Relaxed structures: H2V2O5

Biaxial strain was applied to H2V2O5 in the (001) plane. Positive strain is tensile. The atoms and the rest of the lattice relaxed, so that the only stress is the imposed one.

H2V2O5 (C2/m), spin-polarized, relaxed in r2SCAN (VASP):
{"group": "C2/m", "cell": {"a": 11.983, "b": 2.877, "c": 4.839, "beta": 94.75}, "sites": [["H", "4i", 0.1493, 0.5, 0.4434], ["O", "2a", 0, 0, 0], ["O", "4i", 0.1214, 0.5, 0.6354], ["O", "4i", 0.192, 0.5, 0.1504], ["V", "4i", 0.1388, 0, 0.9022]]}

H2V2O5 (C2/m), spin-polarized, relaxed in PBEsol (VASP):
{"group": "C2/m", "cell": {"a": 11.966, "b": 2.837, "c": 4.811, "beta": 93.16}, "sites": [["H", "4i", 0.153, 0.5, 0.4226], ["O", "2a", 0, 0, 0], ["O", "4i", 0.1266, 0.5, 0.6312], ["O", "4i", 0.1898, 0.5, 0.1515], ["V", "4i", 0.1389, 0, 0.8972]]}

H2V2O5 (C2/m), -2.4% biaxial strain in the (001) plane, spin-polarized, relaxed in r2SCAN (VASP):
{"group": "C2/m", "cell": {"a": 11.692, "b": 2.808, "c": 4.903, "beta": 94.77}, "sites": [["H", "4i", 0.1473, 0.5, 0.4336], ["O", "2a", 0, 0, 0], ["O", "4i", 0.1208, 0.5, 0.6257], ["O", "4i", 0.1904, 0.5, 0.1474], ["V", "4i", 0.1391, 0, 0.8928]]}

H2V2O5 (C2/m), -2.4% biaxial strain in the (001) plane, spin-polarized, relaxed in PBEsol (VASP):
{"group": "C2/m", "cell": {"a": 11.677, "b": 2.769, "c": 4.873, "beta": 93.16}, "sites": [["H", "4i", 0.1514, 0.5, 0.4113], ["O", "2a", 0, 0, 0], ["O", "4i", 0.1264, 0.5, 0.6214], ["O", "4i", 0.1886, 0.5, 0.1494], ["V", "4i", 0.1393, 0, 0.8875]]}

H2V2O5 (C2/m), -1.2% biaxial strain in the (001) plane, spin-polarized, relaxed in r2SCAN (VASP):
{"group": "C2/m", "cell": {"a": 11.835, "b": 2.842, "c": 4.868, "beta": 94.85}, "sites": [["H", "4i", 0.1484, 0.5, 0.439], ["O", "2a", 0, 0, 0], ["O", "4i", 0.1208, 0.5, 0.6307], ["O", "4i", 0.1914, 0.5, 0.1493], ["V", "4i", 0.139, 0, 0.8978]]}

H2V2O5 (C2/m), -1.2% biaxial strain in the (001) plane, spin-polarized, relaxed in PBEsol (VASP):
{"group": "C2/m", "cell": {"a": 11.82, "b": 2.803, "c": 4.84, "beta": 93.31}, "sites": [["H", "4i", 0.1519, 0.5, 0.4173], ["O", "2a", 0, 0, 0], ["O", "4i", 0.126, 0.5, 0.6261], ["O", "4i", 0.1893, 0.5, 0.1505], ["V", "4i", 0.139, 0, 0.8924]]}

H2V2O5 (C2/m), +1.2% biaxial strain in the (001) plane, spin-polarized, relaxed in r2SCAN (VASP):
{"group": "C2/m", "cell": {"a": 12.122, "b": 2.911, "c": 4.829, "beta": 94.03}, "sites": [["H", "4i", 0.1506, 0.5, 0.4489], ["O", "2a", 0, 0, 0], ["O", "4i", 0.124, 0.5, 0.6426], ["O", "4i", 0.1922, 0.5, 0.1503], ["V", "4i", 0.1392, 0, 0.9073]]}

H2V2O5 (C2/m), +1.2% biaxial strain in the (001) plane, spin-polarized, relaxed in PBEsol (VASP):
{"group": "C2/m", "cell": {"a": 12.109, "b": 2.871, "c": 4.792, "beta": 92.73}, "sites": [["H", "4i", 0.1538, 0.5, 0.4271], ["O", "2a", 0, 0, 0], ["O", "4i", 0.1279, 0.5, 0.6366], ["O", "4i", 0.1899, 0.5, 0.1521], ["V", "4i", 0.1389, 0, 0.9017]]}

H2V2O5 (C2/m), +2.4% biaxial strain in the (001) plane, spin-polarized, relaxed in r2SCAN (VASP):
{"group": "C2/m", "cell": {"a": 12.268, "b": 2.946, "c": 4.857, "beta": 91.3}, "sites": [["H", "4i", 0.1538, 0.5, 0.4523], ["O", "2a", 0, 0, 0], ["O", "4i", 0.1336, 0.5, 0.6528], ["O", "4i", 0.19, 0.5, 0.1466], ["V", "4i", 0.1407, 0, 0.9119]]}

H2V2O5 (C2/m), +2.4% biaxial strain in the (001) plane, spin-polarized, relaxed in PBEsol (VASP):
{"group": "C2/m", "cell": {"a": 12.257, "b": 2.905, "c": 4.788, "beta": 91.32}, "sites": [["H", "4i", 0.1555, 0.5, 0.4303], ["O", "2a", 0, 0, 0], ["O", "4i", 0.1318, 0.5, 0.6437], ["O", "4i", 0.1887, 0.5, 0.1519], ["V", "4i", 0.1394, 0, 0.9063]]}

H2V2O5 (C2/m), +2.4% biaxial strain in the (001) plane, other dimensions held, spin-polarized, relaxed in r2SCAN (VASP):
{"group": "C2/m", "cell": {"a": 12.271, "b": 2.946, "c": 4.844, "beta": 94.77}, "sites": [["H", "4i", 0.1505, 0.5, 0.4564], ["O", "2a", 0, 0, 0], ["O", "4i", 0.126, 0.5, 0.6489], ["O", "4i", 0.1932, 0.5, 0.1484], ["V", "4i", 0.1389, 0, 0.9115]]}

H2V2O5 (C2/m), +2.4% biaxial strain in the (001) plane, other dimensions held, spin-polarized, relaxed in PBEsol (VASP):
{"group": "C2/m", "cell": {"a": 12.256, "b": 2.905, "c": 4.813, "beta": 93.15}, "sites": [["H", "4i", 0.1535, 0.5, 0.4383], ["O", "2a", 0, 0, 0], ["O", "4i", 0.128, 0.5, 0.6427], ["O", "4i", 0.1903, 0.5, 0.1516], ["V", "4i", 0.1386, 0, 0.9076]]}
